Monoclinic MnTa2S6 from first principles

The starting structure is a calculated one from the Alexandria database (agm005757222).

Method
Structure relaxed by rVV10 in our DFT code. Also run on that structure: the hybrid HSE06+D3(BJ) (our DFT code). Relaxed separately: r2SCAN+D3(BJ) (VASP).

Computing times, on virtual CPUs of a shared AMD EPYC server
Method | k-points | One run
rVV10 (our DFT code) | 10×5×10 | 72 s on 2 CPUs
r2SCAN+D3(BJ) (VASP) | 10×5×10 | not given
HSEsol (our DFT code) | 6×3×6 | 83 s on 4 CPUs
HSE06+D3(BJ) (our DFT code) | 10×5×10 | 88 s on 16 CPUs
PBEsol+DMFT (w2dynamics) | 10×6×10 | not given
One run is the wall time to compute the 9-atom cell from scratch, at fixed geometry with those k-points, plus any analysis of its bands, orbitals and charges, which differs between methods. DMFT's k-points and times are for primitive cells, which can have fewer atoms, and one run covers its bands and all the iterations of its loop.

The formation energy's elemental references include antiferromagnetic fcc Mn and the S8 molecule. HSE06+D3(BJ) tends to make a metal's bands too wide and its moments too large, so a GGA is often nearer to measurement. Bulk MnTa2S6 was computed with parallel spins. At its relaxed geometry under rVV10, the lower of two antiparallel starts ends within 15 meV per magnetic atom, so the true order is left open. The geometry comes from the rVV10 functional, which tends to make lattice constants too large, by up to about 3%.

Structure
The crystal is monoclinic (C2/m). Its primitive cell in POSCAR format:
MnTa2S6
1.0
0 3.4059 0
-2.6268 0 6.5912
7.7035 -1.7029 0.4339
S Mn Ta
6 1 2
Direct
0.1633 0.0702 0.3267
0.8367 0.9298 0.6733
0.169 0.5709 0.3381
0.831 0.4291 0.6619
0.4882 0.2279 0.9765
0.5118 0.7721 0.0235
0 0 0
0.3524 0.6962 0.7048
0.6476 0.3038 0.2952

Properties
Property | Method and value
Formation energy (eV/atom) | rVV10 gives −1.005, r2SCAN+D3(BJ) gives −1.088
Spin moment per atom (μB) | rVV10 gives 0.12, HSE06+D3(BJ) gives 0.12, r2SCAN+D3(BJ) gives 0.13
Volume per atom (Å³) | rVV10 gives 19.65, r2SCAN+D3(BJ) gives 19.21
Bulk modulus (GPa) | rVV10 gives 44

It has no band gap in rVV10, and the states at the Fermi level are mainly Mn d, Ta d and S p. It has none in HSE06+D3(BJ) either. Dynamical mean-field theory (PBEsol+DMFT in w2dynamics; U = 6 eV and J = 0.76 eV on Mn d; a static U of 3 eV on S p) describes the paramagnet at 600 K. Such results depend on U and J, and some true Mott insulators stay metals. The paramagnet is a metal whose quasiparticles are damped, so its mass enhancement is rough. It has a mass enhancement of 2.9 and unscreened d moments of up to 1.4 μB.

Stability
At 0 K, rVV10 finds no imaginary vibration at the zone centre.